Relaxed structures: AsOF

In AsOF, a fraction x of the As atoms was replaced by P. Every composition used one cell of 12 atoms with 4 of these sites, and the atoms and the lattice relaxed.

AsOF (Cc), relaxed in HSE06+D3(BJ):
{"group": "Cc", "cell": {"a": 4.575, "b": 9.537, "c": 4.556, "beta": 93.01}, "sites": [["As", "4a", 0.0039, 0.1144, 0.9979], ["F", "4a", 0.3909, 0.1208, 0.0333], ["O", "4a", 0.479, 0.4383, 0.1262]]}

As3PO4F4 (P1), relaxed in r2SCAN+D3(BJ):
12
Lattice="2.439 -4.6804 -0.0731 4.3956 -0.1056 4.4655 -4.7994 0.1414 4.6591" pbc="T T T"
O 2.517 -4.149 1.554
F 2.621 -1.075 2.127
As -0.211 -1.143 2.304
O -0.042 -0.59 3.963
F 0.525 -3.484 4.276
F 5.181 -3.689 4.356
As 2.271 -3.575 4.462
P -2.401 -3.57 4.673
O 2.284 -4.047 6.163
F 2.426 -1.09 6.638
As -0.41 -1.017 6.865
O -0.305 -0.493 8.571

As3PO4F4 (P1), relaxed in HSE06+D3(BJ):
12
Lattice="2.4993 -4.8227 -0.0576 4.491 -0.1308 4.5395 -4.7136 0.2361 4.5528" pbc="T T T"
O 2.61 -4.305 1.546
F 2.671 -1.15 2.187
As -0.185 -1.137 2.293
O -0.032 -0.559 3.942
F 0.727 -3.47 4.277
As 2.456 -3.686 4.434
F 5.379 -3.776 4.466
P -2.229 -3.628 4.563
O 2.461 -4.147 6.134
F 2.554 -1.122 6.697
As -0.279 -0.965 6.825
O -0.19 -0.432 8.525

AsPO2F2 (P1), relaxed in rVV10 (doubtful):
12
Lattice="2.5399 -4.7004 0.0266 4.8443 -0.0726 4.9396 -4.2698 0.455 4.1479" pbc="T T T"
O 2.907 -4.148 1.5
As -0.083 -1.112 2.253
F 2.687 -1.079 2.48
O 0.051 -0.431 3.944
P -1.59 -3.343 4.085
P 2.967 -3.607 4.481
F 1.443 -2.992 4.538
F 6 -3.255 4.934
O 3.195 -3.957 6.044
As 0.204 -0.92 6.797
F 2.974 -0.887 7.024
O 0.339 -0.24 8.488

AsPO2F2 (P1), relaxed in r2SCAN+D3(BJ):
12
Lattice="2.5919 -4.628 -0.0247 4.8986 -0.0421 4.8795 -4.3208 0.5128 4.1042" pbc="T T T"
O 2.936 -4.085 1.421
As -0.117 -1.067 2.242
F 2.771 -0.991 2.483
O 0.071 -0.379 3.88
P -1.618 -3.231 3.989
P 2.992 -3.508 4.377
F 1.496 -2.94 4.421
F 6.105 -3.217 4.808
O 3.225 -3.85 5.913
As 0.172 -0.831 6.734
F 3.06 -0.755 6.975
O 0.36 -0.143 8.371

AsPO2F2 (P1), relaxed in HSE06+D3(BJ):
12
Lattice="2.5956 -4.6802 -0.017 4.8915 -0.0587 4.8745 -4.3357 0.5064 4.119" pbc="T T T"
O 2.926 -4.148 1.428
As -0.112 -1.056 2.241
F 2.778 -1.024 2.481
O 0.063 -0.375 3.875
P -1.637 -3.281 4.015
P 2.976 -3.563 4.392
F 1.483 -3.009 4.447
F 6.097 -3.291 4.825
O 3.204 -3.924 5.925
As 0.165 -0.832 6.737
F 3.056 -0.8 6.978
O 0.341 -0.151 8.372

AsP3O4F4 (P1), relaxed in r2SCAN+D3(BJ) (doubtful: it relaxed to a cell whose proportions differ from the given one's by over 8%):
12
Lattice="2.5865 -4.6663 -0.0446 4.6962 -0.1316 4.6567 -4.634 0.3449 4.3857" pbc="T T T"
O 2.841 -4.171 1.434
As -0.199 -1.097 2.257
F 2.788 -1.01 2.371
O 0.087 -0.481 3.894
P -1.998 -3.357 4.314
F 1.07 -3.384 4.352
P 2.644 -3.65 4.477
F 5.768 -3.501 4.588
O 2.718 -4.08 6.037
F 2.781 -0.892 6.838
P -0.246 -0.847 6.829
O 0.006 -0.33 8.339

POF (P1), relaxed in rVV10:
12
Lattice="2.3147 -4.5085 -0.0633 4.3983 -0.0004 4.4265 -4.8583 0.0004 4.6796" pbc="T T T"
O 2.358 -4.01 1.547
P -0.224 -1.006 2.342
O -0.072 -0.499 3.887
F 4.971 -3.514 4.294
F 0.342 -3.513 4.42
P 1.976 -3.502 4.556
P -2.653 -3.502 4.682
O 2.128 -4.01 6.101
F 2.541 -0.995 6.634
F -2.088 -0.995 6.76
P -0.454 -1.006 6.895
O -0.302 -0.499 8.44

POF (P1), relaxed in r2SCAN+D3(BJ):
12
Lattice="2.3237 -4.439 -0.0526 4.4393 0.0014 4.4242 -4.8616 -0.002 4.6355" pbc="T T T"
O 2.378 -3.969 1.522
F -1.834 -0.924 2.222
P -0.241 -0.981 2.325
O -0.051 -0.469 3.839
F 5.033 -3.516 4.329
F 0.383 -3.517 4.435
P 1.976 -3.458 4.537
P -2.674 -3.46 4.643
O 2.167 -3.97 6.052
F -2.045 -0.924 6.752
P -0.452 -0.982 6.855
O -0.262 -0.47 8.369

POF (P1), relaxed in HSE06+D3(BJ):
12
Lattice="2.3396 -4.5559 -0.0416 4.4982 0.0052 4.4282 -4.8823 -0.0063 4.5957" pbc="T T T"
O 2.368 -4.09 1.529
F -1.811 -0.988 2.204
P -0.224 -0.984 2.314
O -0.066 -0.465 3.827
F 5.118 -3.57 4.335
F 0.428 -3.576 4.419
P 2.015 -3.572 4.528
P -2.676 -3.578 4.612
O 2.176 -4.09 6.041
F -2.003 -0.988 6.716
P -0.416 -0.985 6.826
O -0.258 -0.466 8.339
